Relaxed structures: GaSe

Biaxial strain was applied to GaSe in the (0001) plane. Positive strain is tensile. The atoms and the rest of the lattice relaxed, so that the only stress is the imposed one.

GaSe (P63mc), +1.5% biaxial strain in the (0001) plane, relaxed in PBE+D3(BJ) (GPAW):
{"group": "P6_3mc", "cell": {"a": 3.836, "c": 31.529}, "sites": [["Ga", "2a", 0, 0, 0.0403], ["Ga", "2a", 0, 0, 0.4625], ["Ga", "2b", "1/3", "2/3", 0.2116], ["Ga", "2b", "1/3", "2/3", 0.2894], ["Se", "2a", 0, 0, 0.175], ["Se", "2a", 0, 0, 0.3261], ["Se", "2b", "1/3", "2/3", 0.4258], ["Se", "2b", "1/3", "2/3", 0.577]]}

GaSe (P63mc), +3% biaxial strain in the (0001) plane, relaxed in PBE+D3(BJ) (GPAW):
{"group": "P6_3mc", "cell": {"a": 3.892, "c": 31.228}, "sites": [["Ga", "2a", 0, 0, 0.0408], ["Ga", "2a", 0, 0, 0.4621], ["Ga", "2b", "1/3", "2/3", 0.2111], ["Ga", "2b", "1/3", "2/3", 0.2897], ["Se", "2a", 0, 0, 0.175], ["Se", "2a", 0, 0, 0.3259], ["Se", "2b", "1/3", "2/3", 0.426], ["Se", "2b", "1/3", "2/3", 0.5769]]}

GaSe (P63mc), +4.5% biaxial strain in the (0001) plane, relaxed in PBE+D3(BJ) (GPAW):
{"group": "P6_3mc", "cell": {"a": 3.949, "c": 30.823}, "sites": [["Ga", "2a", 0, 0, 0.0415], ["Ga", "2a", 0, 0, 0.4617], ["Ga", "2b", "1/3", "2/3", 0.2104], ["Ga", "2b", "1/3", "2/3", 0.2902], ["Se", "2a", 0, 0, 0.1748], ["Se", "2a", 0, 0, 0.3258], ["Se", "2b", "1/3", "2/3", 0.4261], ["Se", "2b", "1/3", "2/3", 0.5771]]}

GaSe (P63mc), +4.5% biaxial strain in the (0001) plane, other dimensions held, relaxed in PBE+D3(BJ) (GPAW):
{"group": "P6_3mc", "cell": {"a": 3.949, "c": 31.822}, "sites": [["Ga", "2a", 0, 0, 0.0402], ["Ga", "2a", 0, 0, 0.4627], ["Ga", "2b", "1/3", "2/3", 0.2116], ["Ga", "2b", "1/3", "2/3", 0.2892], ["Se", "2a", 0, 0, 0.1768], ["Se", "2a", 0, 0, 0.324], ["Se", "2b", "1/3", "2/3", 0.4279], ["Se", "2b", "1/3", "2/3", 0.5751]]}
